Relaxed structures: MgCN2

Biaxial strain was applied to MgCN2 in the (0001) plane. Positive strain is tensile. The atoms and the rest of the lattice relaxed, so that the only stress is the imposed one.

MgCN2 (R-3m), +0.75% biaxial strain in the (0001) plane, relaxed in HSE06 (VASP):
{"group": "R-3m", "cell": {"a": 3.295, "c": 14.071}, "sites": [["C", "3b", 0, 0, 0.5], ["Mg", "3a", 0, 0, 0], ["N", "6c", 0, 0, 0.4132]]}

MgCN2 (R-3m), +0.75% biaxial strain in the (0001) plane, relaxed in PBEsol (Quantum ESPRESSO):
{"group": "R-3m", "cell": {"a": 3.284, "c": 14.125}, "sites": [["C", "3b", 0, 0, 0.5], ["Mg", "3a", 0, 0, 0], ["N", "6c", 0, 0, 0.4128]]}

MgCN2 (R-3m), +0.75% biaxial strain in the (0001) plane, relaxed in r2SCAN (VASP):
{"group": "R-3m", "cell": {"a": 3.28, "c": 14.096}, "sites": [["C", "3b", 0, 0, 0.5], ["Mg", "3a", 0, 0, 0], ["N", "6c", 0, 0, 0.413]]}

MgCN2 (R-3m), +0.75% biaxial strain in the (0001) plane, relaxed in LDA (VASP):
{"group": "R-3m", "cell": {"a": 3.227, "c": 14.041}, "sites": [["C", "3b", 0, 0, 0.5], ["Mg", "3a", 0, 0, 0], ["N", "6c", 0, 0, 0.4128]]}

MgCN2 (R-3m), +1.5% biaxial strain in the (0001) plane, relaxed in HSE06 (VASP):
{"group": "R-3m", "cell": {"a": 3.319, "c": 14.039}, "sites": [["C", "3b", 0, 0, 0.5], ["Mg", "3a", 0, 0, 0], ["N", "6c", 0, 0, 0.4129]]}

MgCN2 (R-3m), +1.5% biaxial strain in the (0001) plane, relaxed in PBEsol (Quantum ESPRESSO):
{"group": "R-3m", "cell": {"a": 3.308, "c": 14.092}, "sites": [["C", "3b", 0, 0, 0.5], ["Mg", "3a", 0, 0, 0], ["N", "6c", 0, 0, 0.4126]]}

MgCN2 (R-3m), +1.5% biaxial strain in the (0001) plane, relaxed in r2SCAN (VASP):
{"group": "R-3m", "cell": {"a": 3.304, "c": 14.065}, "sites": [["C", "3b", 0, 0, 0.5], ["Mg", "3a", 0, 0, 0], ["N", "6c", 0, 0, 0.4128]]}

MgCN2 (R-3m), +1.5% biaxial strain in the (0001) plane, relaxed in LDA (VASP):
{"group": "R-3m", "cell": {"a": 3.251, "c": 14.006}, "sites": [["C", "3b", 0, 0, 0.5], ["Mg", "3a", 0, 0, 0], ["N", "6c", 0, 0, 0.4125]]}

MgCN2 (R-3m), +2.25% biaxial strain in the (0001) plane, relaxed in HSE06 (VASP):
{"group": "R-3m", "cell": {"a": 3.344, "c": 14.008}, "sites": [["C", "3b", 0, 0, 0.5], ["Mg", "3a", 0, 0, 0], ["N", "6c", 0, 0, 0.4127]]}

MgCN2 (R-3m), +2.25% biaxial strain in the (0001) plane, relaxed in PBEsol (Quantum ESPRESSO):
{"group": "R-3m", "cell": {"a": 3.333, "c": 14.059}, "sites": [["C", "3b", 0, 0, 0.5], ["Mg", "3a", 0, 0, 0], ["N", "6c", 0, 0, 0.4123]]}

MgCN2 (R-3m), +2.25% biaxial strain in the (0001) plane, relaxed in r2SCAN (VASP):
{"group": "R-3m", "cell": {"a": 3.329, "c": 14.034}, "sites": [["C", "3b", 0, 0, 0.5], ["Mg", "3a", 0, 0, 0], ["N", "6c", 0, 0, 0.4125]]}

MgCN2 (R-3m), +2.25% biaxial strain in the (0001) plane, relaxed in LDA (VASP):
{"group": "R-3m", "cell": {"a": 3.275, "c": 13.971}, "sites": [["C", "3b", 0, 0, 0.5], ["Mg", "3a", 0, 0, 0], ["N", "6c", 0, 0, 0.4123]]}

MgCN2 (R-3m), +2.25% biaxial strain in the (0001) plane, other dimensions held, relaxed in HSE06 (VASP):
{"group": "R-3m", "cell": {"a": 3.344, "c": 14.103}, "sites": [["C", "3b", 0, 0, 0.5], ["Mg", "3a", 0, 0, 0], ["N", "6c", 0, 0, 0.4132]]}

MgCN2 (R-3m), +2.25% biaxial strain in the (0001) plane, other dimensions held, relaxed in PBEsol (Quantum ESPRESSO):
{"group": "R-3m", "cell": {"a": 3.333, "c": 14.159}, "sites": [["C", "3b", 0, 0, 0.5], ["Mg", "3a", 0, 0, 0], ["N", "6c", 0, 0, 0.4129]]}

MgCN2 (R-3m), +2.25% biaxial strain in the (0001) plane, other dimensions held, relaxed in r2SCAN (VASP):
{"group": "R-3m", "cell": {"a": 3.329, "c": 14.127}, "sites": [["C", "3b", 0, 0, 0.5], ["Mg", "3a", 0, 0, 0], ["N", "6c", 0, 0, 0.413]]}

MgCN2 (R-3m), +2.25% biaxial strain in the (0001) plane, other dimensions held, relaxed in LDA (VASP):
{"group": "R-3m", "cell": {"a": 3.275, "c": 14.077}, "sites": [["C", "3b", 0, 0, 0.5], ["Mg", "3a", 0, 0, 0], ["N", "6c", 0, 0, 0.4128]]}
